Relaxed structures: YSc4GaN6

In YSc4GaN6, a fraction x of the Ga atoms was replaced by Al. Every composition used one cell of 24 atoms with 2 of these sites, and the atoms and the lattice relaxed.

Y2Sc8AlGaN12 (Cm), relaxed in r2SCAN:
{"group": "Cm", "cell": {"a": 31.572, "b": 3.199, "c": 5.54, "beta": 100.09}, "sites": [["Al", "2a", 0.4201, 0.5, 0.5869], ["Ga", "2a", 0.4199, 0, 0.0865], ["N", "2a", 0.0397, 0.5, 0.2057], ["N", "2a", 0.0402, 0, 0.7078], ["N", "2a", 0.1233, 0.5, 0.6229], ["N", "2a", 0.1234, 0, 0.1238], ["N", "2a", 0.2066, 0.5, 0.0395], ["N", "2a", 0.2067, 0, 0.5404], ["N", "2a", 0.2899, 0.5, 0.4555], ["N", "2a", 0.2902, 0, 0.9576], ["N", "2a", 0.3836, 0.5, 0.8766], ["N", "2a", 0.3837, 0, 0.39], ["N", "2a", 0.4571, 0, 0.7842], ["N", "2a", 0.4572, 0.5, 0.2975], ["Sc", "2a", 0.0814, 0.5, 0.9148], ["Sc", "2a", 0.0815, 0, 0.4149], ["Sc", "2a", 0.1648, 0, 0.8315], ["Sc", "2a", 0.1648, 0.5, 0.3313], ["Sc", "2a", 0.248, 0.5, 0.7481], ["Sc", "2a", 0.2481, 0, 0.2478], ["Sc", "2a", 0.4977, 0.5, 0.9978], ["Sc", "2a", 0.4981, 0, 0.4984], ["Y", "2a", 0.3366, 0, 0.6698], ["Y", "2a", 0.3375, 0.5, 0.1705]]}
